Relaxed structures: TiSi2

A uniaxial stress strained TiSi2 along [010]. Positive strain is tensile. The atoms and the rest of the lattice relaxed, so that the only stress is the imposed one.

TiSi2 (Fddd), -2.4% uniaxial strain along [010], relaxed in PBE (VASP):
{"group": "Fddd", "origin": 2, "cell": {"a": 4.811, "b": 8.064, "c": 8.58}, "sites": [["Si", "16f", 0.125, 0.2878, 0.125], ["Ti", "8b", 0.125, 0.125, 0.625]]}

TiSi2 (Fddd), -1.2% uniaxial strain along [010], relaxed in PBE (VASP):
{"group": "Fddd", "origin": 2, "cell": {"a": 4.806, "b": 8.163, "c": 8.574}, "sites": [["Si", "16f", 0.125, 0.2878, 0.125], ["Ti", "8b", 0.125, 0.125, 0.625]]}

TiSi2 (Fddd), +1.2% uniaxial strain along [010], relaxed in PBE (VASP):
{"group": "Fddd", "origin": 2, "cell": {"a": 4.798, "b": 8.361, "c": 8.56}, "sites": [["Si", "16f", 0.125, 0.2879, 0.125], ["Ti", "8b", 0.125, 0.125, 0.625]]}

TiSi2 (Fddd), +2.4% uniaxial strain along [010], relaxed in PBE (VASP):
{"group": "Fddd", "origin": 2, "cell": {"a": 4.796, "b": 8.46, "c": 8.553}, "sites": [["Si", "16f", 0.125, 0.288, 0.125], ["Ti", "8b", 0.125, 0.125, 0.625]]}

TiSi2 (Fddd), +2.4% uniaxial strain along [010], other dimensions held, relaxed in PBE (VASP):
{"group": "Fddd", "origin": 2, "cell": {"a": 4.802, "b": 8.46, "c": 8.567}, "sites": [["Si", "16f", 0.125, 0.2879, 0.125], ["Ti", "8b", 0.125, 0.125, 0.625]]}
